Relaxed structures: B4P2AsSb

In B4P2AsSb, one As atom in 4 was replaced by S, Ge or Sn. All runs used one cell of 32 atoms, in which the atoms and the lattice relaxed.

B4P2AsSb (Cm), relaxed in r2SCAN (VASP):
{"group": "Cm", "cell": {"a": 11.18, "b": 3.37, "c": 5.869, "beta": 99.91}, "sites": [["As", "2a", 0.4333, 0.5, 0.3048], ["B", "2a", 0.0066, 0, 0.9894], ["B", "2a", 0.2457, 0.5, 0.222], ["B", "2a", 0.263, 0, 0.7838], ["B", "2a", 0.4851, 0, 0.507], ["P", "2a", 0.1881, 0, 0.0569], ["P", "2a", 0.4398, 0, 0.8189], ["Sb", "2a", 0.1885, 0.5, 0.5672]]}

B4P2AsSb (Cm), relaxed in PBEsol (GPAW):
{"group": "Cm", "cell": {"a": 11.138, "b": 3.358, "c": 5.844, "beta": 99.91}, "sites": [["As", "2a", 0.4335, 0.5, 0.3044], ["B", "2a", 0.0064, 0, 0.9894], ["B", "2a", 0.2454, 0.5, 0.2225], ["B", "2a", 0.2628, 0, 0.7831], ["B", "2a", 0.4857, 0, 0.507], ["P", "2a", 0.1878, 0, 0.0573], ["P", "2a", 0.44, 0, 0.8191], ["Sb", "2a", 0.1885, 0.5, 0.5671]]}

S substituting for As in B4P2AsSb (Cm), 1 in 4, relaxed in r2SCAN (VASP):
32
Lattice="5.5841 -5.0188 -0.039 4.5286 1.6729 5.7884 -6.6396 -1.6728 5.8664" pbc="T T T"
B 2.499 -1.679 1.265
As 4.513 -5.061 1.723
B 4.892 -3.377 2.907
B -0.757 -1.731 2.993
Sb 1.498 -4.992 3.274
Sb 7.103 -3.352 3.25
Sb 1.49 -1.695 3.272
B 2.128 -3.34 4.566
B -3.504 -1.658 4.595
B 2.102 -0.02 4.553
P 4.075 -3.35 4.71
P 4.05 -0.009 4.702
P -1.561 -1.665 4.799
B 4.758 -1.675 5.439
B -0.966 -3.328 5.79
B -0.957 0.005 5.769
P 6.582 -1.675 6.068
P 1.015 -3.335 6.161
P -4.608 -1.673 6.184
P 1.011 -0.009 6.155
B 1.451 -5.018 7.105
B 7.031 -3.345 7.054
B 1.48 -1.67 7.186
As 3.461 -4.975 7.552
As -2.126 -3.349 7.61
S 3.363 -1.67 7.753
B 3.788 -3.282 8.778
B -1.775 -1.645 8.773
Sb 0.423 -1.672 9.14
B 1.079 -3.346 10.378
P 3.005 -3.34 10.588
B -2.029 -0.021 11.586

S substituting for As in B4P2AsSb (Cm), 1 in 4, relaxed in PBEsol (GPAW):
32
Lattice="5.5593 -5.0001 -0.0312 4.5164 1.6669 5.7567 -6.604 -1.6684 5.8207" pbc="T T T"
B 2.49 -1.67 1.268
As 4.499 -5.036 1.718
B 4.878 -3.359 2.902
B -0.738 -1.732 2.953
Sb 7.074 -3.336 3.238
Sb 1.493 -4.978 3.255
Sb 1.491 -1.689 3.254
B 2.119 -3.332 4.535
B 2.094 -0.017 4.519
B -3.482 -1.655 4.556
P 4.058 -3.344 4.695
P 4.036 -0.002 4.686
P -1.543 -1.666 4.757
B 4.702 -1.667 5.488
B -0.956 -3.316 5.75
B -0.947 -0.004 5.729
P 1.012 -3.325 6.123
P -4.584 -1.668 6.14
P 6.556 -1.668 6.055
P 1.011 -0.009 6.118
B 7.008 -3.333 7.025
B 1.448 -5.002 7.065
B 1.494 -1.665 7.134
As 3.457 -4.964 7.506
As -2.104 -3.337 7.557
S 3.382 -1.666 7.661
B 3.788 -3.266 8.709
B -1.746 -1.644 8.719
Sb 0.442 -1.667 9.077
B 1.078 -3.334 10.313
P 3.005 -3.323 10.517
B -2.008 -0.014 11.507

Ge substituting for As in B4P2AsSb (Cm), 1 in 4, relaxed in r2SCAN (VASP):
32
Lattice="5.6013 -5.0289 0.008 4.5896 1.6746 5.8073 -6.606 -1.6703 5.7874" pbc="T T T"
B 2.534 -1.679 1.291
As 4.547 -5.038 1.777
B 4.916 -3.355 2.945
B -0.682 -1.669 2.954
Sb 1.52 -5.028 3.27
Sb 7.128 -3.355 3.284
Sb 1.513 -1.673 3.272
B 2.161 -3.35 4.558
B -3.429 -1.675 4.554
B 2.167 -0.003 4.567
P -1.491 -1.664 4.748
P 4.102 -3.34 4.752
P 4.107 -0.011 4.757
B -0.923 -3.355 5.736
B -6.525 -1.676 5.739
B 4.679 -1.677 5.749
B -0.931 0.015 5.744
P 1.035 -3.34 6.13
P -4.559 -1.67 6.119
P 6.63 -1.677 6.126
P 1.03 -0.004 6.131
B 1.532 -5.021 7.088
B 7.127 -3.353 7.095
B 1.523 -1.673 7.08
As 3.544 -5.016 7.576
As -2.06 -3.347 7.559
Ge 3.542 -1.675 7.564
B -1.687 -1.67 8.74
B 3.915 -3.355 8.76
Sb 0.529 -1.673 9.06
B 1.166 -3.35 10.358
P 3.102 -3.36 10.55

Ge substituting for As in B4P2AsSb (Cm), 1 in 4, relaxed in PBEsol (GPAW):
32
Lattice="5.5814 -5.0111 0.0082 4.5732 1.6682 5.7802 -6.5835 -1.6657 5.7619" pbc="T T T"
B 2.521 -1.673 1.287
As 4.532 -5.021 1.768
B 4.904 -3.343 2.931
B -0.673 -1.66 2.945
Sb 1.517 -5.011 3.257
Sb 7.102 -3.344 3.27
Sb 1.509 -1.668 3.258
B 2.15 -3.337 4.532
B -3.419 -1.669 4.528
B 2.157 -0.002 4.541
P 4.089 -3.329 4.731
P -1.484 -1.66 4.73
P 4.094 -0.011 4.737
B -0.923 -3.345 5.711
B -6.504 -1.673 5.715
B 4.664 -1.671 5.716
B -0.931 0.015 5.719
P 1.025 -3.33 6.105
P -4.548 -1.666 6.094
P 6.603 -1.673 6.099
P 1.02 -0.005 6.105
B 1.522 -5.004 7.06
B 7.097 -3.342 7.065
B 1.508 -1.667 7.05
As 3.532 -4.999 7.541
As -2.052 -3.336 7.523
Ge 3.531 -1.671 7.527
B 3.909 -3.348 8.724
B -1.677 -1.665 8.7
Sb 0.526 -1.668 9.02
B 1.159 -3.339 10.305
P 3.093 -3.351 10.504

Sn substituting for As in B4P2AsSb (Cm), 1 in 4, relaxed in r2SCAN (VASP):
32
Lattice="5.6281 -5.0574 0.0076 4.6108 1.6837 5.8431 -6.6378 -1.6793 5.8243" pbc="T T T"
B 2.543 -1.691 1.294
As 4.568 -5.055 1.791
B 4.938 -3.37 2.947
B -0.657 -1.577 3.053
Sb 1.551 -5.069 3.304
Sb 7.16 -3.377 3.304
Sb 1.535 -1.667 3.302
B 2.161 -3.361 4.582
B -3.437 -1.692 4.587
B 2.179 0.005 4.601
P 4.119 -3.356 4.752
P -1.497 -1.658 4.807
P 4.13 -0.005 4.768
B 4.761 -1.686 5.675
B 4.677 -5.019 5.793
B -0.934 -3.386 5.769
B -6.553 -1.697 5.79
P 6.681 -1.689 6.138
P 1.018 -3.364 6.16
P -4.576 -1.679 6.16
P 1.01 0.004 6.161
B 1.537 -5.046 7.136
B 7.156 -3.374 7.137
B 1.407 -1.68 7.102
As 3.559 -5.053 7.629
As -2.074 -3.368 7.602
Sn 3.571 -1.685 7.606
B -1.708 -1.683 8.786
B 3.972 -3.477 8.892
Sb 0.511 -1.684 9.127
B 1.187 -3.376 10.408
P 3.121 -3.403 10.635

Sn substituting for As in B4P2AsSb (Cm), 1 in 4, relaxed in PBEsol (GPAW):
32
Lattice="5.6065 -5.0366 0.0077 4.5928 1.6763 5.814 -6.6129 -1.6733 5.7964" pbc="T T T"
B 2.529 -1.684 1.291
As 4.552 -5.036 1.779
B 4.925 -3.357 2.933
B -0.648 -1.571 3.038
Sb 1.548 -5.049 3.289
Sb 7.132 -3.364 3.289
Sb 1.531 -1.661 3.286
B 2.15 -3.347 4.555
B -3.425 -1.686 4.561
B 2.169 0.006 4.575
P 4.104 -3.344 4.73
P 4.115 -0.003 4.746
P -1.49 -1.655 4.787
B 4.741 -1.68 5.643
B -0.933 -3.373 5.742
B 4.656 -4.998 5.765
B -6.529 -1.692 5.763
P 1.01 -3.353 6.132
P -4.563 -1.673 6.133
P 6.651 -1.683 6.112
P 1.002 0.004 6.133
B 1.527 -5.026 7.104
B 7.125 -3.36 7.104
B 1.398 -1.673 7.073
As 3.547 -5.033 7.588
As -2.065 -3.355 7.563
Sn 3.558 -1.679 7.566
B -1.697 -1.677 8.742
B 3.965 -3.461 8.848
Sb 0.507 -1.678 9.085
B 1.18 -3.363 10.351
P 3.11 -3.39 10.585
